Crystal record: Ca3Ti2SnO9 (Cm)

This crystal was modelled from Pb3Ti2SnO9 (Cm; itself made from PbTiO3 by substitution) by replacing Pb by Ca.

PBE: plane-wave DFT (VASP), gave the structure
HSEsol: hybrid DFT (VASP), at the PBE geometry
MACE-MPA-0: machine-learned potential, relaxed for itself

Computing times, on virtual CPUs of a shared server
Method | k-points | Work | Runs | Total CPU time
PBE (VASP) | 5×5×4 | 5 cells of 15 atoms, relaxed | 37 | 2.8 h
HSEsol (VASP) | 3×3×2 | 5 cells of 15 atoms, fixed geometry | 5 | 5.8 h
MACE-MPA-0 | n/a | 5 cells of 15 atoms, relaxed, some with phonons and elastic constants | 266 | 3.4 min
This crystal was computed as one of a series. A total includes any relaxation, mostly from another method's geometry, and further runs for band edges, spin states, other properties or references, whose cells and meshes can differ.

Property | Method and value
Band gap (eV) | PBE gives 2.85, HSEsol gives 4.44
Formation energy (eV/atom) | PBE gives −2.789, MACE-MPA-0 gives −2.927
Volume per atom (Å³) | PBE gives 13.29, MACE-MPA-0 gives 13.49

In PBE the gap is indirect; the valence edge is mainly O p; the conduction edge is mainly Ti d. Local-orbital LDA in the program SIESTA has no result, as its relaxation didn't settle in 14 steps. mBJ in the program VASP has no result, as it failed a test of convergence.

At 0 K, MACE-MPA-0 finds it unstable, with imaginary vibration at the zone centre (down to 29i cm⁻¹).

The crystal is monoclinic (Cm). Its primitive cell in POSCAR format:
Ca3Ti2SnO9
1.0
1.0355 -2.6967 5.2418
1.0355 2.6967 5.2418
-7.0152 0 0.1701
O Ti Sn Ca
9 2 1 3
Direct
0.6814 0.1717 0.3302
0.1717 0.6814 0.3302
0.8095 0.8095 0.6187
0.3175 0.8241 0.6822
0.8241 0.3175 0.6822
0.5478 0.5478 0.0476
0.0255 0.5325 0.9643
0.5325 0.0255 0.9643
0.1636 0.1636 0.3328
0.956 0.956 0.5329
0.6447 0.6447 0.8681
0.3057 0.3057 0.1837
0.9637 0.9637 0.0667
0.6073 0.6073 0.399
0.2587 0.2587 0.6874